Relaxed structures: BaCuSn

In BaCuSn, every Cu atom was replaced by Li or Pd. Each began in the structure of BaCuSn, and the atoms and the lattice relaxed within its symmetry.

BaCuSn (P63/mmc), relaxed in LDA (GPAW):
{"group": "P6_3/mmc", "cell": {"a": 4.417, "c": 9.92}, "sites": [["Ba", "2a", 0, 0, 0], ["Cu", "2c", "1/3", "2/3", 0.25], ["Sn", "2d", "1/3", "2/3", 0.75]]}

BaCuSn (P63/mmc), relaxed in HSEsol+SOC (our DFT code):
{"group": "P6_3/mmc", "cell": {"a": 4.487, "c": 10.167}, "sites": [["Ba", "2a", 0, 0, 0], ["Cu", "2c", "1/3", "2/3", 0.25], ["Sn", "2d", "1/3", "2/3", 0.75]]}

BaCuSn (P63/mmc), relaxed in vdW-DF-C09 (SIESTA):
{"group": "P6_3/mmc", "cell": {"a": 4.538, "c": 9.778}, "sites": [["Ba", "2a", 0, 0, 0], ["Cu", "2c", "1/3", "2/3", 0.25], ["Sn", "2d", "1/3", "2/3", 0.75]]}

BaLiSn (P63/mmc), unstable to distortion according to a learned potential, relaxed in LDA (GPAW):
{"group": "P6_3/mmc", "cell": {"a": 5.084, "c": 8.057}, "sites": [["Ba", "2a", 0, 0, 0], ["Li", "2c", "1/3", "2/3", 0.25], ["Sn", "2d", "1/3", "2/3", 0.75]]}

BaLiSn (P63/mmc), unstable to distortion according to a learned potential, relaxed in r2SCAN (our DFT code) (doubtful: it relaxed to a cell whose proportions differ from the given one's by over 8%):
{"group": "P6_3/mmc", "cell": {"a": 5.092, "c": 8.956}, "sites": [["Ba", "2a", 0, 0, 0], ["Li", "2c", "1/3", "2/3", 0.25], ["Sn", "2d", "1/3", "2/3", 0.75]]}

BaLiSn (P63/mmc), unstable to distortion according to a learned potential, relaxed in HSE06 (our DFT code):
{"group": "P6_3/mmc", "cell": {"a": 5.219, "c": 8.386}, "sites": [["Ba", "2a", 0, 0, 0], ["Li", "2c", "1/3", "2/3", 0.25], ["Sn", "2d", "1/3", "2/3", 0.75]]}

BaLiSn (P63/mmc), unstable to distortion according to a learned potential, relaxed in HSEsol+SOC (our DFT code):
{"group": "P6_3/mmc", "cell": {"a": 5.175, "c": 8.188}, "sites": [["Ba", "2a", 0, 0, 0], ["Li", "2c", "1/3", "2/3", 0.25], ["Sn", "2d", "1/3", "2/3", 0.75]]}

BaLiSn (P63/mmc), unstable to distortion according to a learned potential, relaxed in vdW-DF-C09 (SIESTA):
{"group": "P6_3/mmc", "cell": {"a": 5.179, "c": 8.083}, "sites": [["Ba", "2a", 0, 0, 0], ["Li", "2c", "1/3", "2/3", 0.25], ["Sn", "2d", "1/3", "2/3", 0.75]]}

BaPdSn (P63/mmc), relaxed in LDA (GPAW):
{"group": "P6_3/mmc", "cell": {"a": 4.511, "c": 9.716}, "sites": [["Ba", "2a", 0, 0, 0], ["Pd", "2c", "1/3", "2/3", 0.25], ["Sn", "2d", "1/3", "2/3", 0.75]]}

BaPdSn (P63/mmc), relaxed in r2SCAN (our DFT code):
{"group": "P6_3/mmc", "cell": {"a": 4.587, "c": 10.145}, "sites": [["Ba", "2a", 0, 0, 0], ["Pd", "2c", "1/3", "2/3", 0.25], ["Sn", "2d", "1/3", "2/3", 0.75]]}

BaPdSn (P63/mmc), relaxed in HSE06 (our DFT code):
{"group": "P6_3/mmc", "cell": {"a": 4.604, "c": 10.039}, "sites": [["Ba", "2a", 0, 0, 0], ["Pd", "2c", "1/3", "2/3", 0.25], ["Sn", "2d", "1/3", "2/3", 0.75]]}

BaPdSn (P63/mmc), relaxed in HSEsol+SOC (our DFT code):
{"group": "P6_3/mmc", "cell": {"a": 4.555, "c": 9.874}, "sites": [["Ba", "2a", 0, 0, 0], ["Pd", "2c", "1/3", "2/3", 0.25], ["Sn", "2d", "1/3", "2/3", 0.75]]}

BaPdSn (P63/mmc), relaxed in vdW-DF-C09 (SIESTA):
{"group": "P6_3/mmc", "cell": {"a": 4.631, "c": 9.499}, "sites": [["Ba", "2a", 0, 0, 0], ["Pd", "2c", "1/3", "2/3", 0.25], ["Sn", "2d", "1/3", "2/3", 0.75]]}

BaPdSn (P63/mmc), held on the lattice of BaCuSn, relaxed in PBEsol (our DFT code):
{"group": "P6_3/mmc", "cell": {"a": 4.469, "c": 10.032}, "sites": [["Ba", "2a", 0, 0, 0], ["Pd", "2c", "1/3", "2/3", 0.25], ["Sn", "2d", "1/3", "2/3", 0.75]]}

BaPdSn (P63/mmc), held on the lattice of BaCuSn, relaxed in LDA (GPAW):
{"group": "P6_3/mmc", "cell": {"a": 4.417, "c": 9.92}, "sites": [["Ba", "2a", 0, 0, 0], ["Pd", "2c", "1/3", "2/3", 0.25], ["Sn", "2d", "1/3", "2/3", 0.75]]}

BaPdSn (P63/mmc), held on the lattice of BaCuSn, relaxed in r2SCAN (our DFT code):
{"group": "P6_3/mmc", "cell": {"a": 4.515, "c": 10.258}, "sites": [["Ba", "2a", 0, 0, 0], ["Pd", "2c", "1/3", "2/3", 0.25], ["Sn", "2d", "1/3", "2/3", 0.75]]}

BaPdSn (P63/mmc), held on the lattice of BaCuSn, relaxed in HSE06 (our DFT code):
{"group": "P6_3/mmc", "cell": {"a": 4.545, "c": 10.333}, "sites": [["Ba", "2a", 0, 0, 0], ["Pd", "2c", "1/3", "2/3", 0.25], ["Sn", "2d", "1/3", "2/3", 0.75]]}

BaPdSn (P63/mmc), held on the lattice of BaCuSn, relaxed in HSEsol+SOC (our DFT code):
{"group": "P6_3/mmc", "cell": {"a": 4.487, "c": 10.167}, "sites": [["Ba", "2a", 0, 0, 0], ["Pd", "2c", "1/3", "2/3", 0.25], ["Sn", "2d", "1/3", "2/3", 0.75]]}

BaPdSn (P63/mmc), held on the lattice of BaCuSn, relaxed in vdW-DF-C09 (SIESTA):
{"group": "P6_3/mmc", "cell": {"a": 4.538, "c": 9.778}, "sites": [["Ba", "2a", 0, 0, 0], ["Pd", "2c", "1/3", "2/3", 0.25], ["Sn", "2d", "1/3", "2/3", 0.75]]}
